Relaxed structures: TiSi

Biaxial strain was applied to TiSi in the (010) plane. Positive strain is tensile. The atoms and the rest of the lattice relaxed, so that the only stress is the imposed one.

TiSi (Pnma), -1.5% biaxial strain in the (010) plane, relaxed in PBEsol (VASP):
{"group": "Pnma", "cell": {"a": 6.355, "b": 3.66, "c": 4.89}, "sites": [["Si", "4c", 0.0435, 0.25, 0.6466], ["Ti", "4c", 0.1769, 0.25, 0.1314]]}

TiSi (Pnma), +1.5% biaxial strain in the (010) plane, relaxed in PBEsol (VASP):
{"group": "Pnma", "cell": {"a": 6.549, "b": 3.585, "c": 5.039}, "sites": [["Si", "4c", 0.0447, 0.25, 0.6463], ["Ti", "4c", 0.1754, 0.25, 0.1273]]}

TiSi (Pnma), +3% biaxial strain in the (010) plane, relaxed in PBEsol (VASP):
{"group": "Pnma", "cell": {"a": 6.646, "b": 3.545, "c": 5.113}, "sites": [["Si", "4c", 0.0453, 0.25, 0.6464], ["Ti", "4c", 0.1746, 0.25, 0.1251]]}

TiSi (Pnma), +3% biaxial strain in the (010) plane, other dimensions held, relaxed in PBEsol (VASP):
{"group": "Pnma", "cell": {"a": 6.646, "b": 3.623, "c": 5.113}, "sites": [["Si", "4c", 0.0448, 0.25, 0.646], ["Ti", "4c", 0.1754, 0.25, 0.1271]]}
